Relaxed structures: Bi3Te4

The amount of I in a sheet of Bi3Te4 was varied, by putting it in place of one Te atom (6-fold site) in cells of 28 and 7 atoms. In each cell the atoms and the in-plane lattice relaxed.

A sheet of Bi3Te4, relaxed in r2SCAN (our DFT code):
7
Lattice="4.567 0 0 -2.2835 3.9551 0 0 0 23.9004" pbc="T T F"
Te 0 0 6.541
Bi 2.283 1.318 8.082
Te 0 2.637 10.169
Bi 0 0 11.95
Te 2.283 1.318 13.731
Bi 0 2.637 15.819
Te 0 0 17.359

A sheet of Bi3Te4, relaxed in PBEsol (our DFT code):
7
Lattice="4.5172 0 0 -2.2586 3.912 0 0 0 23.9004" pbc="T T F"
Te 0 0 6.604
Bi 2.259 1.304 8.153
Te 0 2.608 10.184
Bi 0 0 11.95
Te 2.259 1.304 13.717
Bi 0 2.608 15.747
Te 0 0 17.296

A sheet of Bi3Te4, relaxed in r2SCAN+D4 (VASP):
7
Lattice="4.5459 0 0 -2.2729 3.9369 0 0 0 23.9004" pbc="T T F"
Te 0 0 6.556
Bi 2.273 1.312 8.109
Te 0 2.625 10.174
Bi 0 0 11.95
Te 2.273 1.312 13.726
Bi 0 2.625 15.792
Te 0 0 17.345

A sheet of Bi3Te4, relaxed in HSE06 (our DFT code):
7
Lattice="4.5475 0 0 -2.2738 3.9383 0 0 0 23.9004" pbc="T T F"
Te 0 0 6.583
Bi 2.274 1.313 8.11
Te 0 2.626 10.185
Bi 0 0 11.95
Te 2.274 1.313 13.716
Bi 0 2.626 15.791
Te 0 0 17.317

A sheet of Bi3Te4, relaxed in vdW-DF-C09 (SIESTA):
7
Lattice="4.5384 0 0 -2.2692 3.9303 0 0 0 23.9004" pbc="T T F"
Te 0 0 6.496
Bi 2.269 1.31 8.096
Te 0 2.62 10.151
Bi 0 0 11.95
Te 2.269 1.31 13.75
Bi 0 2.62 15.804
Te 0 0 17.404

I substituting for Te (6-fold site) in a sheet of Bi3Te4, 6.25% I, relaxed in r2SCAN (our DFT code):
28
Lattice="9.2048 0 0 -4.6024 7.9716 0 0 0 23.9004" pbc="T T F"
Te 4.602 0 6.472
Te 2.31 3.991 6.577
Te 6.895 3.991 6.577
Te 4.602 7.962 6.577
Bi 2.355 1.298 8.032
Bi 6.85 1.298 8.032
Bi 0 5.376 8.032
Bi 4.602 5.314 8.127
I 0 2.657 10.105
Te 4.602 2.666 10.186
Te -2.309 6.639 10.186
Te 2.309 6.639 10.186
Bi 4.602 0 11.917
Bi 2.373 4.027 12.056
Bi 6.832 4.027 12.056
Bi 4.602 7.888 12.056
Te 2.312 1.322 13.717
Te 6.893 1.322 13.717
Te 0 5.327 13.717
Te 4.602 5.314 13.739
Bi 4.602 2.625 15.841
Bi 0 2.657 15.754
Bi -2.273 6.659 15.841
Bi 2.273 6.659 15.841
Te 0 0.013 17.3
Te -2.29 3.979 17.3
Te 2.29 3.979 17.3
Te 4.602 0 17.365

I substituting for Te (6-fold site) in a sheet of Bi3Te4, 6.25% I, relaxed in PBEsol (our DFT code):
28
Lattice="9.1093 0 0 -4.5547 7.8889 0 0 0 23.9004" pbc="T T F"
Te 4.555 0 6.57
Te 0 0 6.657
Te -2.277 3.944 6.657
Te 2.277 3.944 6.657
Bi 2.327 1.286 8.137
Bi 6.783 1.286 8.137
Bi 0 5.316 8.137
Bi 4.555 5.259 8.194
I 0 2.63 10.144
Te 4.555 2.643 10.205
Te -2.289 6.567 10.205
Te 2.289 6.567 10.205
Bi 4.555 0 11.915
Bi 2.34 3.981 12.046
Bi 6.769 3.981 12.046
Bi 4.555 7.816 12.046
Te 2.291 1.307 13.694
Te 6.818 1.307 13.694
Te 0 5.275 13.694
Te 4.555 5.259 13.731
Bi 0 2.63 15.668
Bi 4.555 2.6 15.743
Bi -2.252 6.589 15.743
Bi 2.252 6.589 15.743
Te 0 0.014 17.218
Te -2.265 3.937 17.218
Te 2.265 3.937 17.218
Te 4.555 0 17.282

I substituting for Te (6-fold site) in a sheet of Bi3Te4, 6.25% I, relaxed in HSE06 (our DFT code):
28
Lattice="9.1734 0 0 -4.5867 7.9444 0 0 0 23.9004" pbc="T T F"
Te 4.587 0 6.528
Te 2.303 3.978 6.63
Te 6.871 3.978 6.63
Te 4.587 7.934 6.63
Bi 2.345 1.295 8.074
Bi 6.829 1.295 8.074
Bi 0 5.355 8.074
Bi 4.587 5.296 8.168
I 0 2.648 10.124
Te 4.587 2.656 10.204
Te -2.3 6.616 10.204
Te 2.3 6.616 10.204
Bi 4.587 0 11.92
Bi 2.365 4.013 12.059
Bi 6.809 4.013 12.059
Bi 4.587 7.862 12.059
Te 2.304 1.318 13.698
Te 6.87 1.318 13.698
Te 0 5.308 13.698
Te 4.587 5.296 13.715
Bi 0 2.648 15.714
Bi 4.587 2.617 15.802
Bi -2.266 6.636 15.802
Bi 2.266 6.636 15.802
Te 0 0.013 17.245
Te -2.282 3.966 17.245
Te 2.282 3.966 17.245
Te 4.587 0 17.306

I substituting for Te (6-fold site) in a sheet of Bi3Te4, 6.25% I, relaxed in vdW-DF-C09 (SIESTA):
28
Lattice="9.1419 0 0 -4.571 7.9171 0 0 0 23.9004" pbc="T T F"
Te 0 0.005 6.538
Te 4.571 0 6.452
Te -2.281 3.956 6.538
Te 2.281 3.956 6.538
Bi 2.334 1.292 8.075
Bi 6.808 1.292 8.075
Bi 0 5.334 8.075
Bi 4.571 5.278 8.113
I 0 2.639 10.101
Te 4.571 2.655 10.167
Te -2.299 6.59 10.167
Te 2.299 6.59 10.167
Bi 4.571 0 11.907
Bi 2.342 3.991 12.035
Bi 6.8 3.991 12.035
Bi 4.571 7.852 12.035
Te 2.3 1.311 13.728
Te 6.842 1.311 13.728
Te 0 5.295 13.728
Te 4.571 5.278 13.769
Bi 0 2.639 15.742
Bi 4.571 2.613 15.816
Bi -2.263 6.61 15.816
Bi 2.263 6.61 15.816
Te 0 0.018 17.347
Te -2.27 3.95 17.347
Te 2.27 3.95 17.347
Te 4.571 0 17.407

I substituting for Te (6-fold site) in a sheet of Bi3Te4, 25% I, relaxed in r2SCAN (our DFT code):
7
Lattice="4.7105 0 0 -2.3552 4.0794 0 0 0 23.9004" pbc="T T F"
Te 0 0 6.547
Bi 2.355 1.36 7.944
I 0 2.72 10.129
Bi 0 0 12.29
Te 2.355 1.36 13.723
Bi 0 2.72 15.817
Te 0 0 17.201

I substituting for Te (6-fold site) in a sheet of Bi3Te4, 25% I, relaxed in PBEsol (our DFT code):
7
Lattice="4.6719 0 0 -2.3359 4.0459 0 0 0 23.9004" pbc="T T F"
Te 0 0 6.726
Bi 2.336 1.349 8.12
I 0 2.697 10.206
Bi 0 0 12.229
Te 2.336 1.349 13.674
Bi 0 2.697 15.65
Te 0 0 17.046

I substituting for Te (6-fold site) in a sheet of Bi3Te4, 25% I, relaxed in r2SCAN+D4 (VASP):
7
Lattice="4.694 0 0 -2.347 4.0651 0 0 0 23.9004" pbc="T T F"
Te 0 0 6.592
Bi 2.347 1.355 7.997
I 0 2.71 10.152
Bi 0 0 12.27
Te 2.347 1.355 13.708
Bi 0 2.71 15.769
Te 0 0 17.164

I substituting for Te (6-fold site) in a sheet of Bi3Te4, 25% I, relaxed in HSE06 (our DFT code):
7
Lattice="4.6956 0 0 -2.3478 4.0665 0 0 0 23.9004" pbc="T T F"
Te 0 0 6.609
Bi 2.348 1.356 7.996
I 0 2.711 10.148
Bi 0 0 12.298
Te 2.348 1.356 13.705
Bi 0 2.711 15.762
Te 0 0 17.133

I substituting for Te (6-fold site) in a sheet of Bi3Te4, 25% I, relaxed in vdW-DF-C09 (SIESTA):
7
Lattice="4.6818 0 0 -2.3409 4.0545 0 0 0 23.9004" pbc="T T F"
Te 0 0 6.583
Bi 2.341 1.352 8.04
I 0 2.703 10.154
Bi 0 0 12.201
Te 2.341 1.352 13.712
Bi 0 2.703 15.753
Te 0 0 17.208
